Relaxed structures: Rh

Films of Rh with (10-11) faces were cut to different thicknesses. Each has the bulk's composition, and bare surfaces. The in-plane lattice was held at the bulk's, and all atoms relaxed.

The (10-11) surface of Rh (P63/mmc), 4.2 Å film, relaxed in PBE (Quantum ESPRESSO):
4
Lattice="2.7258 0 0 -1.3629 4.9819 0 0 0 15.4239" pbc="T T F"
Rh 0 1.667 6.58
Rh 0 4.351 6.843
Rh 1.363 2.868 8.581
Rh 0 0.57 8.844

The (10-11) surface of Rh (P63/mmc), 6.2 Å film, relaxed in PBE (Quantum ESPRESSO):
6
Lattice="2.7258 0 0 -1.3629 4.9819 0 0 0 17.5016" pbc="T T F"
Rh 0 1.762 6.574
Rh 0 4.469 6.881
Rh 1.363 2.841 8.562
Rh 0 0.514 8.94
Rh 0 3.868 10.621
Rh 1.363 1.594 10.928

The (10-11) surface of Rh (P63/mmc), 8.3 Å film, relaxed in PBE (Quantum ESPRESSO):
8
Lattice="2.7258 0 0 -1.3629 4.9819 0 0 0 19.5793" pbc="T T F"
Rh 0 1.716 6.57
Rh 0 4.432 6.864
Rh 1.363 2.846 8.575
Rh 0 0.533 8.946
Rh 0 3.94 10.633
Rh 1.363 1.628 11.004
Rh 0 0.041 12.715
Rh 0 2.757 13.009

The (10-11) surface of Rh (P63/mmc), 10.4 Å film, relaxed in PBE (Quantum ESPRESSO):
10
Lattice="2.7258 0 0 -1.3629 4.9819 0 0 0 21.6569" pbc="T T F"
Rh 0 1.715 6.569
Rh 0 4.426 6.859
Rh 1.363 2.842 8.568
Rh 0 0.53 8.935
Rh 0 3.949 10.649
Rh 1.363 1.644 11.008
Rh 0 0.08 12.721
Rh 0 2.75 13.089
Rh 1.363 1.166 14.798
Rh 1.363 3.877 15.088
